Relaxed structures: Hf5S2Se8

Biaxial strain was applied to Hf5S2Se8 in the (0001) plane. Positive strain is tensile. The atoms and the rest of the lattice relaxed, so that the only stress is the imposed one.

Hf5S2Se8 (P-3m1), relaxed in PBE+D3(BJ) (VASP):
{"group": "P-3m1", "cell": {"a": 3.694, "c": 30.069}, "sites": [["Hf", "1b", 0, 0, 0.5], ["Hf", "2c", 0, 0, 0.1013], ["Hf", "2c", 0, 0, 0.3048], ["S", "2d", "1/3", "2/3", 0.3508], ["Se", "2d", "1/3", "2/3", 0.1542], ["Se", "2d", "1/3", "2/3", 0.5529], ["Se", "2d", "1/3", "2/3", 0.7489], ["Se", "2d", "1/3", "2/3", 0.9517]]}

Hf5S2Se8 (P-3m1), -1.5% biaxial strain in the (0001) plane, relaxed in PBE+D3(BJ) (VASP):
{"group": "P-3m1", "cell": {"a": 3.638, "c": 30.235}, "sites": [["Hf", "1b", 0, 0, 0.5], ["Hf", "2c", 0, 0, 0.1013], ["Hf", "2c", 0, 0, 0.3048], ["S", "2d", "1/3", "2/3", 0.3515], ["Se", "2d", "1/3", "2/3", 0.1547], ["Se", "2d", "1/3", "2/3", 0.5534], ["Se", "2d", "1/3", "2/3", 0.7494], ["Se", "2d", "1/3", "2/3", 0.9522]]}

Hf5S2Se8 (P-3m1), +1.5% biaxial strain in the (0001) plane, relaxed in PBE+D3(BJ) (VASP):
{"group": "P-3m1", "cell": {"a": 3.749, "c": 29.885}, "sites": [["Hf", "1b", 0, 0, 0.5], ["Hf", "2c", 0, 0, 0.1013], ["Hf", "2c", 0, 0, 0.3049], ["S", "2d", "1/3", "2/3", 0.3503], ["Se", "2d", "1/3", "2/3", 0.1538], ["Se", "2d", "1/3", "2/3", 0.5525], ["Se", "2d", "1/3", "2/3", 0.7484], ["Se", "2d", "1/3", "2/3", 0.9512]]}

Hf5S2Se8 (P-3m1), +3% biaxial strain in the (0001) plane, relaxed in PBE+D3(BJ) (VASP):
{"group": "P-3m1", "cell": {"a": 3.805, "c": 29.682}, "sites": [["Hf", "1b", 0, 0, 0.5], ["Hf", "2c", 0, 0, 0.1014], ["Hf", "2c", 0, 0, 0.3051], ["S", "2d", "1/3", "2/3", 0.3497], ["Se", "2d", "1/3", "2/3", 0.1534], ["Se", "2d", "1/3", "2/3", 0.552], ["Se", "2d", "1/3", "2/3", 0.7478], ["Se", "2d", "1/3", "2/3", 0.9506]]}

Hf5S2Se8 (P-3m1), +3% biaxial strain in the (0001) plane, other dimensions held, relaxed in PBE+D3(BJ) (VASP):
{"group": "P-3m1", "cell": {"a": 3.805, "c": 30.069}, "sites": [["Hf", "1b", 0, 0, 0.5], ["Hf", "2c", 0, 0, 0.1013], ["Hf", "2c", 0, 0, 0.305], ["S", "2d", "1/3", "2/3", 0.3492], ["Se", "2d", "1/3", "2/3", 0.1528], ["Se", "2d", "1/3", "2/3", 0.5514], ["Se", "2d", "1/3", "2/3", 0.7473], ["Se", "2d", "1/3", "2/3", 0.9501]]}
